Relaxed structures: Zn3S2Se

In Zn3S2Se, every Zn atom was replaced by Mg or Cd. Each began in the structure of Zn3S2Se, and the atoms and the lattice relaxed within its symmetry.

Zn3S2Se (R3m), relaxed in vdW-DF-cx (VASP):
{"group": "R3m", "cell": {"a": 3.865, "c": 28.559}, "sites": [["S", "3a", 0, 0, 0.6928], ["S", "3a", 0, 0, 0.9181], ["Se", "3a", 0, 0, 0.4728], ["Zn", "3a", 0, 0, 0], ["Zn", "3a", 0, 0, 0.5587], ["Zn", "3a", 0, 0, 0.7741]]}

Zn3S2Se (R3m), relaxed in LDA (CP2K):
{"group": "R3m", "cell": {"a": 3.813, "c": 28.18}, "sites": [["S", "3a", 0, 0, 0.6928], ["S", "3a", 0, 0, 0.9181], ["Se", "3a", 0, 0, 0.4728], ["Zn", "3a", 0, 0, 0], ["Zn", "3a", 0, 0, 0.5587], ["Zn", "3a", 0, 0, 0.7741]]}

Cd3S2Se (R3m), relaxed in vdW-DF-cx (VASP):
{"group": "R3m", "cell": {"a": 4.2, "c": 30.895}, "sites": [["Cd", "3a", 0, 0, 0.2255], ["Cd", "3a", 0, 0, 0.4412], ["Cd", "3a", 0, 0, 0.9999], ["S", "3a", 0, 0, 0.0822], ["S", "3a", 0, 0, 0.3075], ["Se", "3a", 0, 0, 0.527]]}

Cd3S2Se (R3m), relaxed in LDA (CP2K):
{"group": "R3m", "cell": {"a": 4.157, "c": 30.573}, "sites": [["Cd", "3a", 0, 0, 0.2252], ["Cd", "3a", 0, 0, 0.4416], ["Cd", "3a", 0, 0, 0.9999], ["S", "3a", 0, 0, 0.0823], ["S", "3a", 0, 0, 0.3073], ["Se", "3a", 0, 0, 0.5271]]}
